Relaxed structures: Pb2GeSe3

Shear strain was applied to Pb2GeSe3 between [0001] and [1-100]. The strain is the decrease of the right angle between them, in hundredths of a radian. Indices refer to the conventional cell of the ordered crystal (P-3m1). On the cubic axes of the simpler crystal in which Ge and Pb aren't told apart, [0001] is of the type <111> and [1-100] is of the type <211>. Only the atoms relaxed in the strained cells.

Pb2GeSe3 (P-3m1), unstable to distortion according to a learned potential, relaxed in PBE (Quantum ESPRESSO):
{"group": "P-3m1", "cell": {"a": 4.253, "c": 10.512}, "sites": [["Ge", "1a", 0, 0, 0], ["Pb", "2d", "1/3", "2/3", 0.6769], ["Se", "1b", 0, 0, 0.5], ["Se", "2d", "1/3", "2/3", 0.1448]]}

Pb2GeSe3 (P-3m1), unstable to distortion according to a learned potential, relaxed in LDA (CP2K):
{"group": "P-3m1", "cell": {"a": 4.117, "c": 10.198}, "sites": [["Ge", "1a", 0, 0, 0], ["Pb", "2d", "1/3", "2/3", 0.6762], ["Se", "1b", 0, 0, 0.5], ["Se", "2d", "1/3", "2/3", 0.146]]}

Pb2GeSe3 (P-3m1), +1.2% shear strain between [0001] and [1-100], relaxed in PBEsol (VASP):
{"group": "C2/m", "cell": {"a": 7.226, "b": 4.172, "c": 10.344, "beta": 90.69}, "sites": [["Ge", "2a", 0, 0, 0], ["Pb", "4i", 0.1666, 0.5, 0.6773], ["Se", "2c", 0, 0, 0.5], ["Se", "4i", 0.1669, 0.5, 0.1438]]}

Pb2GeSe3 (P-3m1), +1.2% shear strain between [0001] and [1-100], relaxed in PBE (Quantum ESPRESSO):
{"group": "C2/m", "cell": {"a": 7.366, "b": 4.253, "c": 10.512, "beta": 90.69}, "sites": [["Ge", "2a", 0, 0, 0], ["Pb", "4i", 0.1666, 0.5, 0.6768], ["Se", "2c", 0, 0, 0.5], ["Se", "4i", 0.1668, 0.5, 0.1448]]}

Pb2GeSe3 (P-3m1), +1.2% shear strain between [0001] and [1-100], relaxed in LDA (CP2K):
{"group": "C2/m", "cell": {"a": 7.13, "b": 4.117, "c": 10.2, "beta": 90.69}, "sites": [["Ge", "2a", 0, 0, 0], ["Pb", "4i", 0.1666, 0.5, 0.6762], ["Se", "2c", 0, 0, 0.5], ["Se", "4i", 0.1669, 0.5, 0.146]]}

Pb2GeSe3 (P-3m1), +2.4% shear strain between [0001] and [1-100], relaxed in PBEsol (VASP):
{"group": "C2/m", "cell": {"a": 7.226, "b": 4.172, "c": 10.345, "beta": 91.38}, "sites": [["Ge", "2a", 0, 0, 0], ["Pb", "4i", 0.1665, 0.5, 0.6774], ["Se", "2c", 0, 0, 0.5], ["Se", "4i", 0.1672, 0.5, 0.1438]]}

Pb2GeSe3 (P-3m1), +2.4% shear strain between [0001] and [1-100], relaxed in PBE (Quantum ESPRESSO):
{"group": "C2/m", "cell": {"a": 7.366, "b": 4.253, "c": 10.512, "beta": 91.38}, "sites": [["Ge", "2a", 0, 0, 0], ["Pb", "4i", 0.1665, 0.5, 0.6769], ["Se", "2c", 0, 0, 0.5], ["Se", "4i", 0.167, 0.5, 0.1448]]}

Pb2GeSe3 (P-3m1), +2.4% shear strain between [0001] and [1-100], relaxed in LDA (CP2K):
{"group": "C2/m", "cell": {"a": 7.131, "b": 4.117, "c": 10.201, "beta": 91.38}, "sites": [["Ge", "2a", 0, 0, 0], ["Pb", "4i", 0.1665, 0.5, 0.6762], ["Se", "2c", 0, 0, 0.5], ["Se", "4i", 0.1671, 0.5, 0.146]]}

Pb2GeSe3 (P-3m1), +3.6% shear strain between [0001] and [1-100], relaxed in PBEsol (VASP):
{"group": "C2/m", "cell": {"a": 7.227, "b": 4.172, "c": 10.346, "beta": 92.06}, "sites": [["Ge", "2a", 0, 0, 0], ["Pb", "4i", 0.1663, 0.5, 0.6774], ["Se", "2c", 0, 0, 0.5], ["Se", "4i", 0.1675, 0.5, 0.1437]]}

Pb2GeSe3 (P-3m1), +3.6% shear strain between [0001] and [1-100], relaxed in PBE (Quantum ESPRESSO):
{"group": "C2/m", "cell": {"a": 7.367, "b": 4.253, "c": 10.513, "beta": 92.06}, "sites": [["Ge", "2a", 0, 0, 0], ["Pb", "4i", 0.1663, 0.5, 0.6769], ["Se", "2c", 0, 0, 0.5], ["Se", "4i", 0.1673, 0.5, 0.1448]]}

Pb2GeSe3 (P-3m1), +3.6% shear strain between [0001] and [1-100], relaxed in LDA (CP2K):
{"group": "C2/m", "cell": {"a": 7.131, "b": 4.117, "c": 10.202, "beta": 92.06}, "sites": [["Ge", "2a", 0, 0, 0], ["Pb", "4i", 0.1664, 0.5, 0.6762], ["Se", "2c", 0, 0, 0.5], ["Se", "4i", 0.1674, 0.5, 0.1459]]}
